Ca3LaFe8 (P-4m2)

The starting structure is that of Ca3LaSi8 (P-4m2), with Si replaced by Fe.

VASP relaxed the atoms and the lattice in PBE, with PBE PAW potentials (Ca_pv, Fe_pv, La), a 520 eV cutoff, Gaussian smearing of 0.1 eV and 7×7×2 k-points along the computed cell's own vectors. The spins are collinear and spin–orbit coupling is left out, so no moment has an orbital part. An atom's moment is the part within a sphere round it, so the atoms' moments needn't add up to the cell's. In a test, such moments on V to Ni lay typically 0.2 to 0.4 μB from measured ordered moments. In a test, a search of spin orders like the one below ended with antiparallel spins for three in four known antiferromagnets, and with parallel ones for seven in eight ferromagnets.

Computing times, on virtual CPUs of a shared Intel Xeon server
Method | k-points | Work | Runs | Total CPU time
PBE (VASP) | 7×7×2 | 1 cell of 12 atoms, relaxed | 9 | 5.5 h
A total includes any relaxation, mostly from another method's geometry, and further runs for band edges, spin states, other properties or references, whose cells and meshes can differ.

The PBE formation energy is against the pure elements, each relaxed by the same method, and has no fitted corrections. In a test on known compounds, such values lay typically 0.05 eV per atom from measured enthalpies, and over 0.18 in one case of ten.

The crystal is tetragonal (P-4m2). Its 12-atom cell in extended XYZ format, in Å:
12
Lattice="4.0901 0 0 0 4.0901 0 0 0 13.5049" pbc="T T T"
Ca 0 0 6.752
Ca 2.045 0 10.099
Ca 0 2.045 3.406
Fe 0 0 12.343
Fe 2.045 2.045 5.619
Fe 0 2.045 11.249
Fe 2.045 0 4.533
Fe 0 0 1.162
Fe 2.045 2.045 7.886
Fe 2.045 0 2.256
Fe 0 2.045 8.972
La 2.045 2.045 0

Spin moments in μB, in the same order of atoms:
PBE: −0.12 −0.12 −0.12 1.71 1.88 1.69 1.86 1.71 1.88 1.69 1.86 −0.17

Net spin moment of the 12-atom cell: PBE gives 13.52 μB
Formation energy: PBE gives 0.432 eV/atom
Volume: PBE gives 18.83 Å³ per atom

In PBE the state given has parallel spins, and no gap or one of under 0.1 eV. Its spins started with sizes of 3 μB on Fe. The crystal was first relaxed from a start with parallel spins, and two other patterns of signs were then tried at that geometry. The first state is the one given. The nearest other had antiparallel spins that cancel, and lay within 1 meV per atom of Fe of it, above or below. So small a difference leaves the true order open. The relaxation kept the symmetry of the atoms and their starting spins. Any distortions of under 0.02 Å were then averaged out.

As the formation energy is positive, the crystal is unstable against its elements in this method.